Computed properties of ErYGaCd (F-43m)

ErYGaCd was built from ErYHgCd (F-43m; itself made from Er2HgZn by substitution) by replacing Hg by Ga.

We optimised the atoms and lattice with plane-wave PBEsol in VASP, keeping the symmetry. For comparison we relaxed it with the machine-learned potential PET-OMat-S.

Computing times, on virtual CPUs of a shared server
Method | k-points | One run
PBEsol (VASP) | 10×10×10 | 2.4 min on 6 CPUs
PET-OMat-S | n/a | under 1 s on 1 CPU
One run is the wall time to compute the 4-atom cell from scratch, at fixed geometry with those k-points, plus any analysis of its bands, orbitals and charges, which differs between methods.

The density of states is a broadened average over interpolated bands, and can be 20% or more from the value at the Fermi level itself. PBEsol: Without U the 4f levels lie too near the Fermi level. The Fermi velocity is from interpolated bands, which at times puts it 10 to 20% too low. The spins were started parallel, and another order may lie lower.

Property | Method and value
Formation energy (eV/atom) | PBEsol gives −0.518, PET-OMat-S gives −0.458
Spin moment per atom (μB) | PBEsol gives 0.62
Volume per atom (Å³) | PBEsol gives 23.52, PET-OMat-S gives 24.15
Bulk modulus (GPa) | PET-OMat-S gives 61
Density of states at E_F (states/eV per atom) | PBEsol gives 1.89
Mean Fermi velocity (10⁵ m/s) | PBEsol gives 1.4

It has no band gap in PBEsol, and the states at the Fermi level are mainly Er f. All-electron PBEsol in the program FLEUR disagrees on the density of states at E_F, giving 4.68 states/eV per atom.

At 0 K, PET-OMat-S finds no imaginary vibration in a supercell of 32 atoms.

The crystal is cubic, F-43m (No. 216), with a = 7.220 Å. Its sites are Y 4d (1/4, 1/4, 3/4); Cd 4a (0, 0, 0); Er 4c (1/4, 1/4, 1/4); Ga 4b (0, 0, 1/2).